Relaxed structures: GeSi3

A uniaxial stress strained GeSi3 along [0001]. Positive strain is tensile. Indices refer to the conventional cell of the ordered crystal (R-3). On the cubic axes of the simpler crystal in which Si and Ge aren't told apart, [0001] is of the type <111>. The atoms and the rest of the lattice relaxed, so that the only stress is the imposed one.

GeSi3 (R-3), relaxed in r2SCAN (VASP):
{"group": "R-3", "cell": {"a": 9.506, "c": 5.803}, "sites": [["Ge", "6c", 0, 0, 0.2095], ["Si", "18f", 0.0332, 0.7637, 0.2705]]}

GeSi3 (R-3), relaxed in PBEsol (Quantum ESPRESSO):
{"group": "R-3", "cell": {"a": 9.447, "c": 5.772}, "sites": [["Ge", "6c", 0, 0, 0.213], ["Si", "18f", 0.0312, 0.7625, 0.2697]]}

GeSi3 (R-3), relaxed in SG4 (VASP):
{"group": "R-3", "cell": {"a": 9.396, "c": 5.744}, "sites": [["Ge", "6c", 0, 0, 0.2148], ["Si", "18f", 0.0302, 0.7619, 0.2691]]}

GeSi3 (R-3), -0.5% uniaxial strain along [0001], relaxed in r2SCAN (VASP):
{"group": "R-3", "cell": {"a": 9.515, "c": 5.774}, "sites": [["Ge", "6c", 0, 0, 0.2104], ["Si", "18f", 0.0334, 0.7639, 0.2701]]}

GeSi3 (R-3), -0.5% uniaxial strain along [0001], relaxed in PBEsol (Quantum ESPRESSO):
{"group": "R-3", "cell": {"a": 9.458, "c": 5.743}, "sites": [["Ge", "6c", 0, 0, 0.2141], ["Si", "18f", 0.0315, 0.7629, 0.269]]}

GeSi3 (R-3), -0.5% uniaxial strain along [0001], relaxed in SG4 (VASP):
{"group": "R-3", "cell": {"a": 9.408, "c": 5.715}, "sites": [["Ge", "6c", 0, 0, 0.2161], ["Si", "18f", 0.0305, 0.7624, 0.2681]]}

GeSi3 (R-3), +0.5% uniaxial strain along [0001], relaxed in r2SCAN (VASP):
{"group": "R-3", "cell": {"a": 9.497, "c": 5.832}, "sites": [["Ge", "6c", 0, 0, 0.2084], ["Si", "18f", 0.033, 0.7634, 0.2711]]}

GeSi3 (R-3), +0.5% uniaxial strain along [0001], relaxed in PBEsol (Quantum ESPRESSO):
{"group": "R-3", "cell": {"a": 9.437, "c": 5.801}, "sites": [["Ge", "6c", 0, 0, 0.2119], ["Si", "18f", 0.031, 0.7622, 0.2704]]}

GeSi3 (R-3), +0.5% uniaxial strain along [0001], relaxed in SG4 (VASP):
{"group": "R-3", "cell": {"a": 9.385, "c": 5.773}, "sites": [["Ge", "6c", 0, 0, 0.2137], ["Si", "18f", 0.0299, 0.7615, 0.2698]]}

GeSi3 (R-3), +1% uniaxial strain along [0001], relaxed in r2SCAN (VASP):
{"group": "R-3", "cell": {"a": 9.489, "c": 5.861}, "sites": [["Ge", "6c", 0, 0, 0.2075], ["Si", "18f", 0.0329, 0.7632, 0.2715]]}

GeSi3 (R-3), +1% uniaxial strain along [0001], relaxed in PBEsol (Quantum ESPRESSO):
{"group": "R-3", "cell": {"a": 9.427, "c": 5.83}, "sites": [["Ge", "6c", 0, 0, 0.2109], ["Si", "18f", 0.0308, 0.7618, 0.271]]}

GeSi3 (R-3), +1% uniaxial strain along [0001], relaxed in SG4 (VASP):
{"group": "R-3", "cell": {"a": 9.374, "c": 5.801}, "sites": [["Ge", "6c", 0, 0, 0.2126], ["Si", "18f", 0.0296, 0.7611, 0.2706]]}

GeSi3 (R-3), +1% uniaxial strain along [0001], other dimensions held, relaxed in r2SCAN (VASP):
{"group": "R-3", "cell": {"a": 9.507, "c": 5.861}, "sites": [["Ge", "6c", 0, 0, 0.2076], ["Si", "18f", 0.0331, 0.7633, 0.2715]]}

GeSi3 (R-3), +1% uniaxial strain along [0001], other dimensions held, relaxed in PBEsol (Quantum ESPRESSO):
{"group": "R-3", "cell": {"a": 9.447, "c": 5.83}, "sites": [["Ge", "6c", 0, 0, 0.2109], ["Si", "18f", 0.031, 0.762, 0.2709]]}

GeSi3 (R-3), +1% uniaxial strain along [0001], other dimensions held, relaxed in SG4 (VASP):
{"group": "R-3", "cell": {"a": 9.397, "c": 5.801}, "sites": [["Ge", "6c", 0, 0, 0.2127], ["Si", "18f", 0.0299, 0.7614, 0.2705]]}
